Relaxed structures: BaAl4

Hydrostatic pressure was applied to BaAl4. The atoms and the lattice relaxed at each pressure.

BaAl4 (I4/mmm), at 2 GPa, relaxed in r2SCAN (VASP):
{"group": "I4/mmm", "cell": {"a": 4.51, "c": 11.2}, "sites": [["Al", "4d", 0, 0.5, 0.25], ["Al", "4e", 0, 0, 0.381], ["Ba", "2a", 0, 0, 0]]}

BaAl4 (I4/mmm), at 4 GPa, relaxed in r2SCAN (VASP):
{"group": "I4/mmm", "cell": {"a": 4.458, "c": 11.117}, "sites": [["Al", "4d", 0, 0.5, 0.25], ["Al", "4e", 0, 0, 0.3815], ["Ba", "2a", 0, 0, 0]]}

BaAl4 (I4/mmm), at 8 GPa, relaxed in r2SCAN (VASP):
{"group": "I4/mmm", "cell": {"a": 4.366, "c": 10.992}, "sites": [["Al", "4d", 0, 0.5, 0.25], ["Al", "4e", 0, 0, 0.3824], ["Ba", "2a", 0, 0, 0]]}

BaAl4 (I4/mmm), at 8 GPa, relaxed in PBEsol (VASP):
{"group": "I4/mmm", "cell": {"a": 4.318, "c": 10.953}, "sites": [["Al", "4d", 0, 0.5, 0.25], ["Al", "4e", 0, 0, 0.3836], ["Ba", "2a", 0, 0, 0]]}
